Relaxed structures: Lu2SbBi

Superlattices of Lu2SbBi and Lu2SbAs were built with (0001) interfaces. Each has n planes of Bi and then n of As, and n was varied. Indices refer to the conventional cell of the ordered crystal (R-3m). On the cubic axes of the simpler crystal in which Sb and Bi aren't told apart, (0001) is of the type {111}. Each stands free: its atoms and lattice relaxed, so the two kinds of layer share one in-plane lattice. The two pure crystals are given unstrained, in the same structure.

Lu4Sb2BiAs (R-3m), 1 + 1 superlattice, relaxed in PBEsol:
{"group": "R-3m", "cell": {"a": 4.176, "c": 41.424}, "sites": [["As", "3a", 0, 0, 0], ["Bi", "3b", 0, 0, 0.5], ["Lu", "6c", 0, 0, 0.1217], ["Lu", "6c", 0, 0, 0.3701], ["Sb", "6c", 0, 0, 0.2533]]}

Lu4Sb2BiAs (R-3m), 1 + 1 superlattice, relaxed in HSE06:
{"group": "R-3m", "cell": {"a": 4.243, "c": 42.043}, "sites": [["As", "3a", 0, 0, 0], ["Bi", "3b", 0, 0, 0.5], ["Lu", "6c", 0, 0, 0.1223], ["Lu", "6c", 0, 0, 0.3706], ["Sb", "6c", 0, 0, 0.253]]}

Lu4Sb2BiAs (R-3m), 2 + 2 superlattice, relaxed in r2SCAN:
{"group": "R-3m", "cell": {"a": 4.23, "c": 83.784}, "sites": [["As", "6c", 0, 0, 0.3734], ["Bi", "6c", 0, 0, 0.1234], ["Lu", "6c", 0, 0, 0.0584], ["Lu", "6c", 0, 0, 0.1879], ["Lu", "6c", 0, 0, 0.3121], ["Lu", "6c", 0, 0, 0.4343], ["Sb", "3a", 0, 0, 0], ["Sb", "3b", 0, 0, 0.5], ["Sb", "6c", 0, 0, 0.2532]]}

Lu4Sb2BiAs (R-3m), 2 + 2 superlattice, relaxed in PBEsol:
{"group": "R-3m", "cell": {"a": 4.177, "c": 82.905}, "sites": [["As", "6c", 0, 0, 0.3733], ["Bi", "6c", 0, 0, 0.1232], ["Lu", "6c", 0, 0, 0.0582], ["Lu", "6c", 0, 0, 0.1879], ["Lu", "6c", 0, 0, 0.312], ["Lu", "6c", 0, 0, 0.4341], ["Sb", "3a", 0, 0, 0], ["Sb", "3b", 0, 0, 0.5], ["Sb", "6c", 0, 0, 0.2534]]}

Lu2SbAs (R-3m), relaxed in PBEsol:
{"group": "R-3m", "cell": {"a": 4.081, "c": 20.296}, "sites": [["As", "3a", 0, 0, 0], ["Lu", "6c", 0, 0, 0.2563], ["Sb", "3b", 0, 0, 0.5]]}

Lu2SbAs (R-3m), relaxed in HSE06:
{"group": "R-3m", "cell": {"a": 4.152, "c": 20.58}, "sites": [["As", "3a", 0, 0, 0], ["Lu", "6c", 0, 0, 0.2557], ["Sb", "3b", 0, 0, 0.5]]}
